Relaxed structures: InSe

In InSe, one Se atom in 14 (site 1 of 2) was replaced by Li, Fe or Cu. All runs used one cell of 28 atoms, in which the atoms and the lattice relaxed.

InSe (R3m), relaxed in r2SCAN+rVV10:
{"group": "R3m", "cell": {"a": 4.017, "c": 25.368}, "sites": [["In", "3a", 0, 0, 0.0007], ["In", "3a", 0, 0, 0.8909], ["Se", "3a", 0, 0, 0.5075], ["Se", "3a", 0, 0, 0.7174]]}

Li substituting for Se (site 1 of 2) in InSe (R3m), 1 in 14, spin-polarized, relaxed in r2SCAN+rVV10:
{"group": "R3", "cell": {"a": 10.512, "c": 25.298}, "sites": [["In", "3a", 0, 0, 0.8477], ["In", "3a", 0, 0, 0.9569], ["In", "9b", 0.055, 0.2389, 0.6358], ["In", "9b", 0.056, 0.2432, 0.5255], ["In", "9b", 0.1458, 0.708, 0.97], ["In", "9b", 0.1752, 0.7049, 0.8586], ["Li", "3a", 0, 0, 0.08], ["Se", "3a", 0, 0, 0.3602], ["Se", "9b", 0.047, 0.2284, 0.0169], ["Se", "9b", 0.0602, 0.255, 0.8076], ["Se", "9b", 0.1417, 0.7242, 0.1445], ["Se", "9b", 0.1485, 0.7211, 0.3546]]}

Li substituting for Se (site 1 of 2) in InSe (R3m), 1 in 14, spin-polarized, relaxed in rVV10:
{"group": "R3", "cell": {"a": 10.766, "c": 25.269}, "sites": [["In", "3a", 0, 0, 0.4721], ["In", "3a", 0, 0, 0.5833], ["In", "9b", 0.0385, 0.8408, 0.2378], ["In", "9b", 0.0415, 0.8128, 0.1238], ["In", "9b", 0.1463, 0.4237, 0.5707], ["In", "9b", 0.15, 0.4277, 0.4582], ["Li", "3a", 0, 0, 0.3489], ["Se", "3a", 0, 0, 0.0656], ["Se", "9b", 0.055, 0.8156, 0.7385], ["Se", "9b", 0.0572, 0.8088, 0.9526], ["Se", "9b", 0.1375, 0.4119, 0.2899], ["Se", "9b", 0.1527, 0.4397, 0.0768]]}

Fe substituting for Se (site 1 of 2) in InSe (R3m), 1 in 14, spin-polarized, relaxed in r2SCAN+rVV10:
{"group": "R3", "cell": {"a": 10.614, "c": 24.329}, "sites": [["Fe", "3a", 0, 0, 0.0987], ["In", "3a", 0, 0, 0.849], ["In", "3a", 0, 0, 0.9615], ["In", "9b", 0.0535, 0.2448, 0.5264], ["In", "9b", 0.0559, 0.2447, 0.6405], ["In", "9b", 0.1502, 0.714, 0.9655], ["In", "9b", 0.1714, 0.7081, 0.8483], ["Se", "3a", 0, 0, 0.3574], ["Se", "9b", 0.0497, 0.2437, 0.8038], ["Se", "9b", 0.0523, 0.2266, 0.0238], ["Se", "9b", 0.1419, 0.7224, 0.3545], ["Se", "9b", 0.1466, 0.7185, 0.1434]]}

Fe substituting for Se (site 1 of 2) in InSe (R3m), 1 in 14, spin-polarized, relaxed in rVV10 (doubtful):
{"group": "R3", "cell": {"a": 10.863, "c": 24.129}, "sites": [["Fe", "3a", 0, 0, 0.0954], ["In", "3a", 0, 0, 0.8471], ["In", "3a", 0, 0, 0.9619], ["In", "9b", 0.0545, 0.2452, 0.5268], ["In", "9b", 0.0581, 0.2465, 0.6437], ["In", "9b", 0.1498, 0.7135, 0.9649], ["In", "9b", 0.1736, 0.708, 0.8437], ["Se", "3a", 0, 0, 0.3587], ["Se", "9b", 0.0469, 0.2422, 0.8016], ["Se", "9b", 0.0525, 0.2235, 0.0273], ["Se", "9b", 0.1413, 0.7245, 0.3572], ["Se", "9b", 0.1481, 0.7189, 0.1422]]}

Cu substituting for Se (site 1 of 2) in InSe (R3m), 1 in 14, relaxed in r2SCAN+rVV10:
{"group": "R3", "cell": {"a": 10.58, "c": 24.377}, "sites": [["Cu", "3a", 0, 0, 0.0358], ["In", "3a", 0, 0, 0.18], ["In", "3a", 0, 0, 0.2927], ["In", "9b", 0.0429, 0.8373, 0.9596], ["In", "9b", 0.0503, 0.8183, 0.8428], ["In", "9b", 0.1425, 0.4211, 0.2844], ["In", "9b", 0.1432, 0.4208, 0.1707], ["Se", "3a", 0, 0, 0.7849], ["Se", "9b", 0.0539, 0.8122, 0.6673], ["Se", "9b", 0.0553, 0.8092, 0.4564], ["Se", "9b", 0.1409, 0.4221, 0.0066], ["Se", "9b", 0.157, 0.4392, 0.7861]]}

Cu substituting for Se (site 1 of 2) in InSe (R3m), 1 in 14, relaxed in rVV10:
{"group": "R3", "cell": {"a": 10.833, "c": 24.543}, "sites": [["Cu", "3a", 0, 0, 0.3207], ["In", "3a", 0, 0, 0.466], ["In", "3a", 0, 0, 0.5799], ["In", "9b", 0.0429, 0.8348, 0.2455], ["In", "9b", 0.0495, 0.8176, 0.1271], ["In", "9b", 0.1431, 0.4222, 0.5711], ["In", "9b", 0.1439, 0.4217, 0.4559], ["Se", "3a", 0, 0, 0.0686], ["Se", "9b", 0.0534, 0.8123, 0.9548], ["Se", "9b", 0.0552, 0.8101, 0.7404], ["Se", "9b", 0.1401, 0.4222, 0.2937], ["Se", "9b", 0.1567, 0.44, 0.0713]]}
